Relaxed structures: K2LiAlH6

Biaxial strain was applied to K2LiAlH6 in the (001) plane. Positive strain is tensile. The atoms and the rest of the lattice relaxed, so that the only stress is the imposed one.

K2LiAlH6 (Fm-3m), relaxed in WC (GPAW):
{"group": "Fm-3m", "cell": {"a": 7.713}, "sites": [["Al", "4b", 0, 0, 0.5], ["H", "24e", 0, 0, 0.2692], ["K", "8c", 0.25, 0.25, 0.25], ["Li", "4a", 0, 0, 0]]}

K2LiAlH6 (Fm-3m), relaxed in r2SCAN+D3(BJ)-ATM (our DFT code):
{"group": "Fm-3m", "cell": {"a": 7.717}, "sites": [["Al", "4b", 0, 0, 0.5], ["H", "24e", 0, 0, 0.2708], ["K", "8c", 0.25, 0.25, 0.25], ["Li", "4a", 0, 0, 0]]}

K2LiAlH6 (Fm-3m), -0.8% biaxial strain in the (001) plane, relaxed in r2SCAN (our DFT code):
{"group": "I4/mmm", "cell": {"a": 5.454, "c": 7.828}, "sites": [["Al", "2b", 0, 0, 0.5], ["H", "4e", 0, 0, 0.2733], ["H", "8h", 0.2296, 0.2296, 0.5], ["K", "4d", 0, 0.5, 0.25], ["Li", "2a", 0, 0, 0]]}

K2LiAlH6 (Fm-3m), -0.8% biaxial strain in the (001) plane, relaxed in PBEsol (our DFT code):
{"group": "I4/mmm", "cell": {"a": 5.409, "c": 7.757}, "sites": [["Al", "2b", 0, 0, 0.5], ["H", "4e", 0, 0, 0.2701], ["H", "8h", 0.2325, 0.2325, 0.5], ["K", "4d", 0, 0.5, 0.25], ["Li", "2a", 0, 0, 0]]}

K2LiAlH6 (Fm-3m), -0.8% biaxial strain in the (001) plane, relaxed in WC (GPAW):
{"group": "I4/mmm", "cell": {"a": 5.41, "c": 7.757}, "sites": [["Al", "2b", 0, 0, 0.5], ["H", "4e", 0, 0, 0.2704], ["H", "8h", 0.232, 0.232, 0.5], ["K", "4d", 0, 0.5, 0.25], ["Li", "2a", 0, 0, 0]]}

K2LiAlH6 (Fm-3m), -0.8% biaxial strain in the (001) plane, relaxed in r2SCAN+D3(BJ)-ATM (our DFT code):
{"group": "I4/mmm", "cell": {"a": 5.413, "c": 7.767}, "sites": [["Al", "2b", 0, 0, 0.5], ["H", "4e", 0, 0, 0.2722], ["H", "8h", 0.2306, 0.2306, 0.5], ["K", "4d", 0, 0.5, 0.25], ["Li", "2a", 0, 0, 0]]}

K2LiAlH6 (Fm-3m), +0.8% biaxial strain in the (001) plane, relaxed in r2SCAN (our DFT code):
{"group": "I4/mmm", "cell": {"a": 5.542, "c": 7.724}, "sites": [["Al", "2b", 0, 0, 0.5], ["H", "4e", 0, 0, 0.2703], ["H", "8h", 0.2268, 0.2268, 0.5], ["K", "4d", 0, 0.5, 0.25], ["Li", "2a", 0, 0, 0]]}

K2LiAlH6 (Fm-3m), +0.8% biaxial strain in the (001) plane, relaxed in PBEsol (our DFT code):
{"group": "I4/mmm", "cell": {"a": 5.497, "c": 7.668}, "sites": [["Al", "2b", 0, 0, 0.5], ["H", "4e", 0, 0, 0.2676], ["H", "8h", 0.2299, 0.2299, 0.5], ["K", "4d", 0, 0.5, 0.25], ["Li", "2a", 0, 0, 0]]}

K2LiAlH6 (Fm-3m), +0.8% biaxial strain in the (001) plane, relaxed in WC (GPAW):
{"group": "I4/mmm", "cell": {"a": 5.498, "c": 7.671}, "sites": [["Al", "2b", 0, 0, 0.5], ["H", "4e", 0, 0, 0.2681], ["H", "8h", 0.2295, 0.2295, 0.5], ["K", "4d", 0, 0.5, 0.25], ["Li", "2a", 0, 0, 0]]}

K2LiAlH6 (Fm-3m), +0.8% biaxial strain in the (001) plane, relaxed in r2SCAN+D3(BJ)-ATM (our DFT code):
{"group": "I4/mmm", "cell": {"a": 5.5, "c": 7.668}, "sites": [["Al", "2b", 0, 0, 0.5], ["H", "4e", 0, 0, 0.2693], ["H", "8h", 0.2279, 0.2279, 0.5], ["K", "4d", 0, 0.5, 0.25], ["Li", "2a", 0, 0, 0]]}

K2LiAlH6 (Fm-3m), +1.6% biaxial strain in the (001) plane, relaxed in r2SCAN (our DFT code):
{"group": "I4/mmm", "cell": {"a": 5.586, "c": 7.676}, "sites": [["Al", "2b", 0, 0, 0.5], ["H", "4e", 0, 0, 0.2689], ["H", "8h", 0.2254, 0.2254, 0.5], ["K", "4d", 0, 0.5, 0.25], ["Li", "2a", 0, 0, 0]]}

K2LiAlH6 (Fm-3m), +1.6% biaxial strain in the (001) plane, relaxed in PBEsol (our DFT code):
{"group": "I4/mmm", "cell": {"a": 5.54, "c": 7.626}, "sites": [["Al", "2b", 0, 0, 0.5], ["H", "4e", 0, 0, 0.2665], ["H", "8h", 0.2285, 0.2285, 0.5], ["K", "4d", 0, 0.5, 0.25], ["Li", "2a", 0, 0, 0]]}

K2LiAlH6 (Fm-3m), +1.6% biaxial strain in the (001) plane, relaxed in WC (GPAW):
{"group": "I4/mmm", "cell": {"a": 5.541, "c": 7.63}, "sites": [["Al", "2b", 0, 0, 0.5], ["H", "4e", 0, 0, 0.267], ["H", "8h", 0.2282, 0.2282, 0.5], ["K", "4d", 0, 0.5, 0.25], ["Li", "2a", 0, 0, 0]]}

K2LiAlH6 (Fm-3m), +1.6% biaxial strain in the (001) plane, relaxed in r2SCAN+D3(BJ)-ATM (our DFT code):
{"group": "I4/mmm", "cell": {"a": 5.544, "c": 7.621}, "sites": [["Al", "2b", 0, 0, 0.5], ["H", "4e", 0, 0, 0.268], ["H", "8h", 0.2265, 0.2265, 0.5], ["K", "4d", 0, 0.5, 0.25], ["Li", "2a", 0, 0, 0]]}

K2LiAlH6 (Fm-3m), +1.6% biaxial strain in the (001) plane, other dimensions held, relaxed in r2SCAN (our DFT code):
{"group": "I4/mmm", "cell": {"a": 5.586, "c": 7.776}, "sites": [["Al", "2b", 0, 0, 0.5], ["H", "4e", 0, 0, 0.2711], ["H", "8h", 0.2256, 0.2256, 0.5], ["K", "4d", 0, 0.5, 0.25], ["Li", "2a", 0, 0, 0]]}

K2LiAlH6 (Fm-3m), +1.6% biaxial strain in the (001) plane, other dimensions held, relaxed in PBEsol (our DFT code):
{"group": "I4/mmm", "cell": {"a": 5.54, "c": 7.712}, "sites": [["Al", "2b", 0, 0, 0.5], ["H", "4e", 0, 0, 0.2683], ["H", "8h", 0.2287, 0.2287, 0.5], ["K", "4d", 0, 0.5, 0.25], ["Li", "2a", 0, 0, 0]]}

K2LiAlH6 (Fm-3m), +1.6% biaxial strain in the (001) plane, other dimensions held, relaxed in WC (GPAW):
{"group": "I4/mmm", "cell": {"a": 5.541, "c": 7.713}, "sites": [["Al", "2b", 0, 0, 0.5], ["H", "4e", 0, 0, 0.2688], ["H", "8h", 0.2283, 0.2283, 0.5], ["K", "4d", 0, 0.5, 0.25], ["Li", "2a", 0, 0, 0]]}

K2LiAlH6 (Fm-3m), +1.6% biaxial strain in the (001) plane, other dimensions held, relaxed in r2SCAN+D3(BJ)-ATM (our DFT code):
{"group": "I4/mmm", "cell": {"a": 5.544, "c": 7.717}, "sites": [["Al", "2b", 0, 0, 0.5], ["H", "4e", 0, 0, 0.2701], ["H", "8h", 0.2267, 0.2267, 0.5], ["K", "4d", 0, 0.5, 0.25], ["Li", "2a", 0, 0, 0]]}
